Orthorhombic Ta2WSi3 from first principles

This crystal was derived from Ta2WC3 (Cmcm; itself made from TaC by substitution) by replacing C by Si.

Method
The DFT code relaxed the cell in PBEsol, with the DFT code's soft PAW datasets, plane waves to 420 eV, Gaussian smearing of 0.1 eV. That geometry also served for r2SCAN+D3(BJ). A copy was also relaxed with the machine-learned potential PET-OMat-S.

Computing times, on virtual CPUs of a shared Intel Xeon (Granite Rapids) server
Method | k-points | One run
PBEsol | 6×6×6 | 1.7 min on 1 CPU
r2SCAN+D3(BJ) | 6×6×6 | 2.7 min on 4 CPUs
PET-OMat-S | n/a | under 1 s on 1 CPU
One run is the wall time to compute the 12-atom cell from scratch, at fixed geometry with those k-points, plus any analysis of its bands, orbitals and charges, which differs between methods.

A machine-learned potential finds that this structure, once disturbed, distorts and gains at least 345 meV per atom. The density of states is a broadened average over interpolated bands, and can be 20% or more from the value at the Fermi level itself. PBEsol: This metal's phonons change too much with the k-mesh or smearing to give.

Structure
The crystal is orthorhombic (Cmcm). Its primitive cell in POSCAR format:
Ta2WSi3
1.0
2.4971 -7.7864 0
2.4971 7.7864 0
0 0 4.9182
Si Ta W
6 4 2
Direct
0.1111 0.8889 0.25
0.8889 0.1111 0.75
0.7727 0.2273 0.25
0.555 0.445 0.75
0.445 0.555 0.25
0.2273 0.7727 0.75
0.722 0.278 0.75
0.278 0.722 0.25
0.0587 0.9413 0.75
0.9413 0.0587 0.25
0.6046 0.3954 0.25
0.3954 0.6046 0.75

Properties
Property | Method and value
Formation energy (eV/atom) | PBEsol gives 0.115, PET-OMat-S gives 0.139
Volume per atom (Å³) | PBEsol gives 15.94, PET-OMat-S gives 16.32
Density of states within 0.4 eV of E_F (states/eV per atom) | PBEsol gives 0.60, r2SCAN+D3(BJ) gives 0.54

It has no band gap in PBEsol, and the states at the Fermi level are mainly Ta d and W d.

Stability
At 0 K, PBEsol finds it unstable, with imaginary vibration at the zone centre (down to 48i cm⁻¹). In PBEsol it is unstable against its elements.